Relaxed structures: Ru3CoNiAl5

In Ru3CoNiAl5 at 8 GPa, every Al atom was replaced by Si, Cu or Ga. Each began in the structure of Ru3CoNiAl5, and the atoms and the lattice relaxed at 8 GPa within its symmetry.

Ru3CoNiAl5 (P4mm), at 8 GPa, relaxed in PBEsol:
{"group": "P4mm", "cell": {"a": 2.911, "c": 14.302}, "sites": [["Al", "1a", 0, 0, 0.0001], ["Al", "1a", 0, 0, 0.2041], ["Al", "1a", 0, 0, 0.3998], ["Al", "1a", 0, 0, 0.6021], ["Al", "1a", 0, 0, 0.794], ["Co", "1b", 0.5, 0.5, 0.6977], ["Ni", "1b", 0.5, 0.5, 0.3021], ["Ru", "1b", 0.5, 0.5, 0.1054], ["Ru", "1b", 0.5, 0.5, 0.4993], ["Ru", "1b", 0.5, 0.5, 0.8955]]}

Ru3CoNiSi5 (P4mm), at 8 GPa, relaxed in PBEsol:
{"group": "P4mm", "cell": {"a": 2.867, "c": 13.804}, "sites": [["Co", "1b", 0.5, 0.5, 0.6979], ["Ni", "1b", 0.5, 0.5, 0.3023], ["Ru", "1b", 0.5, 0.5, 0.1043], ["Ru", "1b", 0.5, 0.5, 0.5009], ["Ru", "1b", 0.5, 0.5, 0.8946], ["Si", "1a", 0, 0, 0.2093], ["Si", "1a", 0, 0, 0.3956], ["Si", "1a", 0, 0, 0.6062], ["Si", "1a", 0, 0, 0.7896], ["Si", "1a", 0, 0, 0.9994]]}

Ru3CoNiSi5 (P4mm), at 8 GPa, relaxed in r2SCAN:
{"group": "P4mm", "cell": {"a": 2.868, "c": 13.809}, "sites": [["Co", "1b", 0.5, 0.5, 0.6977], ["Ni", "1b", 0.5, 0.5, 0.3025], ["Ru", "1b", 0.5, 0.5, 0.1044], ["Ru", "1b", 0.5, 0.5, 0.5009], ["Ru", "1b", 0.5, 0.5, 0.8944], ["Si", "1a", 0, 0, 0.2097], ["Si", "1a", 0, 0, 0.3955], ["Si", "1a", 0, 0, 0.6065], ["Si", "1a", 0, 0, 0.7892], ["Si", "1a", 0, 0, 0.9993]]}

Ru3CoNiCu5 (P4mm), at 8 GPa, spin-polarized, relaxed in PBEsol:
{"group": "P4mm", "cell": {"a": 2.491, "c": 18.563}, "sites": [["Co", "1b", 0.5, 0.5, 0.6972], ["Cu", "1a", 0, 0, 0.001], ["Cu", "1a", 0, 0, 0.2101], ["Cu", "1a", 0, 0, 0.3945], ["Cu", "1a", 0, 0, 0.6027], ["Cu", "1a", 0, 0, 0.7917], ["Ni", "1b", 0.5, 0.5, 0.3023], ["Ru", "1b", 0.5, 0.5, 0.1062], ["Ru", "1b", 0.5, 0.5, 0.4984], ["Ru", "1b", 0.5, 0.5, 0.8959]]}

Ru3CoNiCu5 (P4mm), at 8 GPa, spin-polarized, relaxed in r2SCAN (doubtful):
{"group": "P4mm", "cell": {"a": 2.528, "c": 18.476}, "sites": [["Co", "1b", 0.5, 0.5, 0.697], ["Cu", "1a", 0, 0, 0.0021], ["Cu", "1a", 0, 0, 0.2112], ["Cu", "1a", 0, 0, 0.3929], ["Cu", "1a", 0, 0, 0.6015], ["Cu", "1a", 0, 0, 0.7924], ["Ni", "1b", 0.5, 0.5, 0.302], ["Ru", "1b", 0.5, 0.5, 0.1073], ["Ru", "1b", 0.5, 0.5, 0.4968], ["Ru", "1b", 0.5, 0.5, 0.8969]]}

Ru3CoNiGa5 (P4mm), at 8 GPa, relaxed in PBEsol:
{"group": "P4mm", "cell": {"a": 2.93, "c": 14.304}, "sites": [["Co", "1b", 0.5, 0.5, 0.6974], ["Ga", "1a", 0, 0, 0.2061], ["Ga", "1a", 0, 0, 0.3982], ["Ga", "1a", 0, 0, 0.603], ["Ga", "1a", 0, 0, 0.7927], ["Ga", "1a", 0, 0, 0], ["Ni", "1b", 0.5, 0.5, 0.3023], ["Ru", "1b", 0.5, 0.5, 0.106], ["Ru", "1b", 0.5, 0.5, 0.4992], ["Ru", "1b", 0.5, 0.5, 0.8949]]}

Ru3CoNiGa5 (P4mm), at 8 GPa, relaxed in r2SCAN:
{"group": "P4mm", "cell": {"a": 2.941, "c": 14.317}, "sites": [["Co", "1b", 0.5, 0.5, 0.6974], ["Ga", "1a", 0, 0, 0], ["Ga", "1a", 0, 0, 0.2058], ["Ga", "1a", 0, 0, 0.3986], ["Ga", "1a", 0, 0, 0.6026], ["Ga", "1a", 0, 0, 0.7931], ["Ni", "1b", 0.5, 0.5, 0.3024], ["Ru", "1b", 0.5, 0.5, 0.1062], ["Ru", "1b", 0.5, 0.5, 0.4992], ["Ru", "1b", 0.5, 0.5, 0.8947]]}
